Relaxed structures: Mn3PtS8

Sheets with different numbers of (0001) layers were taken from layered Mn3PtS8, stacked as in the bulk. Each sheet stands free in vacuum, and its atoms and in-plane lattice relaxed.

A sheet of Mn3PtS8 (R-3m), 1 layer, spin-polarized, relaxed in r2SCAN+rVV10:
12
Lattice="6.7755 0 0 -3.3877 5.8677 0 0 0 15.6561" pbc="T T F"
S 0 1.956 6.532
S 3.388 1.985 6.515
S -1.719 4.875 6.515
S 1.719 4.875 6.515
Mn 0 0 7.828
Pt 3.388 0 7.828
Mn -1.694 2.934 7.828
Mn 1.694 2.934 7.828
S 1.669 0.992 9.142
S 5.107 0.992 9.142
S 0 3.883 9.142
S 3.388 3.912 9.124

A sheet of Mn3PtS8 (R-3m), 1 layer, spin-polarized, relaxed in rVV10:
12
Lattice="6.8407 0 0 -3.4204 5.9242 0 0 0 15.6561" pbc="T T F"
S 0 1.975 6.52
S 3.42 2.02 6.496
S -1.749 4.914 6.496
S 1.749 4.914 6.496
Mn 0 0 7.828
Pt 3.42 0 7.828
Mn -1.71 2.962 7.828
Mn 1.71 2.962 7.828
S 3.42 3.949 9.136
S 1.671 1.01 9.16
S 5.17 1.01 9.16
S 0 3.904 9.16

A sheet of Mn3PtS8 (R-3m), 2 layers, spin-polarized, relaxed in r2SCAN+rVV10:
24
Lattice="6.7786 0 0 -3.3893 5.8705 0 0 0 21.3378" pbc="T T F"
S 0 1.957 6.5
S 3.389 1.985 6.483
S -1.719 4.878 6.483
S 1.719 4.878 6.483
Mn 0 0 7.796
Pt 3.389 0 7.797
Mn -1.695 2.935 7.796
Mn 1.695 2.935 7.796
S 1.67 0.993 9.108
S 5.109 0.993 9.108
S 0 3.885 9.108
S 3.389 3.914 9.094
S 0 0.029 12.23
S 3.389 0 12.244
S -1.67 2.921 12.23
S 1.67 2.921 12.23
Mn 1.695 0.978 13.541
Mn 5.084 0.978 13.541
Mn 0 3.914 13.541
Pt 3.389 3.914 13.54
S 0 1.957 14.838
S 3.389 1.928 14.855
S -1.67 4.906 14.855
S 1.67 4.906 14.855

A sheet of Mn3PtS8 (R-3m), 2 layers, spin-polarized, relaxed in rVV10:
24
Lattice="6.8446 0 0 -3.4223 5.9276 0 0 0 21.3378" pbc="T T F"
S 0 1.976 6.506
S 3.422 2.021 6.482
S -1.75 4.917 6.482
S 1.75 4.917 6.482
Mn 0 -0.001 7.815
Pt 3.422 0 7.815
Mn -1.712 2.964 7.815
Mn 1.712 2.964 7.815
S 1.673 1.01 9.144
S 5.172 1.01 9.144
S 0 3.907 9.144
S 3.422 3.952 9.125
S 0 0.045 12.194
S 3.422 0 12.213
S -1.673 2.942 12.194
S 1.673 2.942 12.194
Mn 1.712 0.988 13.523
Mn 5.133 0.988 13.523
Mn 0 3.952 13.523
Pt 3.422 3.952 13.523
S 0 1.976 14.831
S 3.422 1.931 14.856
S -1.672 4.962 14.856
S 1.672 4.962 14.856
